Relaxed structures: ErCo3B2

In ErCo3B2, every Er atom was replaced by Sc, Tb or Lu. Each began in the structure of ErCo3B2, and the atoms and the lattice relaxed within its symmetry.

ErCo3B2 (P6/mmm), spin-polarized, relaxed in PBEsol (VASP):
{"group": "P6/mmm", "cell": {"a": 4.948, "c": 2.943}, "sites": [["B", "2c", "1/3", "2/3", 0], ["Co", "3g", 0, 0.5, 0.5], ["Er", "1a", 0, 0, 0]]}

ScCo3B2 (P6/mmm), held on the lattice of ErCo3B2, spin-polarized, relaxed in PBEsol (VASP):
{"group": "P6/mmm", "cell": {"a": 4.948, "c": 2.944}, "sites": [["B", "2c", "1/3", "2/3", 0], ["Co", "3g", 0, 0.5, 0.5], ["Sc", "1a", 0, 0, 0]]}
